Ba3Au2In7 (R-3m)

The starting structure is a calculated one from the Alexandria database (agm003352354).

Method
We optimised the atoms and lattice with plane-wave r2SCAN in our DFT code, keeping the symmetry. We then ran rVV10 (VASP) on the result. For comparison we relaxed it with PBEsol (our DFT code) and the machine-learned potential SevenNet-0.

Computing times, on virtual CPUs of a shared AMD EPYC server
Method | k-points | One run
r2SCAN (our DFT code) | 6×6×6 | 2.2 min on 1 CPU
r2SCAN (VASP) | 6×6×6 | not given
PBEsol (our DFT code) | 6×6×6 | 87 s on 1 CPU
rVV10 (VASP) | 6×6×6 | not given
MS-B86bl (VASP) | 6×6×6 | not given
r2SCAN+D3(BJ)-ATM+SOC (our DFT code) | 6×6×6 | 2.8 min on 4 CPUs
SevenNet-0 | n/a | under 1 s on 1 CPU
One run is the wall time to compute the 12-atom cell from scratch, at fixed geometry with those k-points, plus any analysis of its bands, orbitals and charges, which differs between methods.

The density of states is a broadened average over interpolated bands, and can be 20% or more from the value at the Fermi level itself.

Structure
The crystal is trigonal (R-3m). Its primitive cell in extended XYZ format, in Å:
12
Lattice="3.1694 5.4895 0 -3.1694 5.4895 0 0 -3.6597 9.7746" pbc="T T T"
In 0 3.66 4.887
In -1.625 4.598 7.531
In 1.625 2.722 2.243
In 0 1.783 7.531
In 0 5.536 2.243
In 1.625 4.598 7.531
In -1.625 2.722 2.243
Ba 0 0 0
Ba 0 0 4.203
Ba 0 7.319 5.572
Au 0 3.66 0.093
Au 0 3.66 9.682

Properties
Method | Formation energy (eV/atom) | Bulk modulus (GPa) | Density of states within 0.4 eV of E_F (states/eV per atom) | Shear modulus (GPa)
r2SCAN | −0.555 | n/a | 0.47 | n/a
PBEsol | −0.485 | 48 | 0.49 | 26
SevenNet-0 | −0.477 | 35 | n/a | 9
rVV10 | n/a | n/a | 0.52 | n/a

Stability
At 0 K, PBEsol finds no imaginary vibration at the zone centre.